Relaxed structures: EuPbS2

The amount of Li in EuPbS2 was varied, by putting it in place of one Pb atom in cells of 28 and 16 atoms. In each cell the atoms and the lattice relaxed.

EuPbS2 (R-3m), spin-polarized, relaxed in PBE (VASP):
{"group": "R-3m", "cell": {"a": 4.214, "c": 20.67}, "sites": [["Eu", "3b", 0, 0, 0.5], ["Pb", "3a", 0, 0, 0], ["S", "6c", 0, 0, 0.2459]]}

Li substituting for Pb in EuPbS2 (R-3m), 25% Li, spin-polarized, relaxed in PBE (VASP):
{"group": "R-3m", "cell": {"a": 8.332, "c": 20.444}, "sites": [["Eu", "3b", 0, 0, 0.5], ["Eu", "9d", 0, 0.5, 0.5], ["Li", "3a", 0, 0, 0], ["Pb", "9e", 0, 0.5, 0], ["S", "6c", 0, 0, 0.2452], ["S", "18h", 0.0044, 0.5022, 0.7533]]}
